Relaxed structures: Mg4Pd2GaAl

In Mg4Pd2GaAl, every Mg atom was replaced by Li, Zn, Cd or In. Each began in the structure of Mg4Pd2GaAl, and the atoms and the lattice relaxed within its symmetry.

Li4Pd2GaAl (P-6m2), relaxed in PBEsol (VASP):
{"group": "P-6m2", "cell": {"a": 4.299, "c": 7.832}, "sites": [["Al", "1b", 0, 0, 0.5], ["Ga", "1a", 0, 0, 0], ["Li", "2h", "1/3", "2/3", 0.1684], ["Li", "2i", "2/3", "1/3", 0.3278], ["Pd", "1d", "1/3", "2/3", 0.5], ["Pd", "1e", "2/3", "1/3", 0]]}

Zn4Pd2GaAl (P-6m2), relaxed in PBEsol (VASP):
{"group": "P-6m2", "cell": {"a": 4.219, "c": 7.887}, "sites": [["Al", "1b", 0, 0, 0.5], ["Ga", "1a", 0, 0, 0], ["Pd", "1d", "1/3", "2/3", 0.5], ["Pd", "1e", "2/3", "1/3", 0], ["Zn", "2h", "1/3", "2/3", 0.1739], ["Zn", "2i", "2/3", "1/3", 0.3287]]}

Cd4Pd2GaAl (P-6m2), relaxed in PBEsol (VASP):
{"group": "P-6m2", "cell": {"a": 4.382, "c": 8.696}, "sites": [["Al", "1b", 0, 0, 0.5], ["Cd", "2h", "1/3", "2/3", 0.1729], ["Cd", "2i", "2/3", "1/3", 0.3286], ["Ga", "1a", 0, 0, 0], ["Pd", "1d", "1/3", "2/3", 0.5], ["Pd", "1e", "2/3", "1/3", 0]]}

In4Pd2GaAl (P-6m2), unstable to distortion according to a learned potential, relaxed in PBEsol (VASP):
{"group": "P-6m2", "cell": {"a": 4.474, "c": 9.256}, "sites": [["Al", "1b", 0, 0, 0.5], ["Ga", "1a", 0, 0, 0], ["In", "2h", "1/3", "2/3", 0.1688], ["In", "2i", "2/3", "1/3", 0.3321], ["Pd", "1d", "1/3", "2/3", 0.5], ["Pd", "1e", "2/3", "1/3", 0]]}

Cd4Pd2GaAl (P-6m2), held on the lattice of Mg4Pd2GaAl, relaxed in r2SCAN (VASP):
{"group": "P-6m2", "cell": {"a": 4.38, "c": 8.629}, "sites": [["Al", "1b", 0, 0, 0.5], ["Cd", "2h", "1/3", "2/3", 0.1727], ["Cd", "2i", "2/3", "1/3", 0.3291], ["Ga", "1a", 0, 0, 0], ["Pd", "1d", "1/3", "2/3", 0.5], ["Pd", "1e", "2/3", "1/3", 0]]}

Cd4Pd2GaAl (P-6m2), held on the lattice of Mg4Pd2GaAl, relaxed in PBEsol (VASP):
{"group": "P-6m2", "cell": {"a": 4.375, "c": 8.575}, "sites": [["Al", "1b", 0, 0, 0.5], ["Cd", "2h", "1/3", "2/3", 0.1728], ["Cd", "2i", "2/3", "1/3", 0.3286], ["Ga", "1a", 0, 0, 0], ["Pd", "1d", "1/3", "2/3", 0.5], ["Pd", "1e", "2/3", "1/3", 0]]}
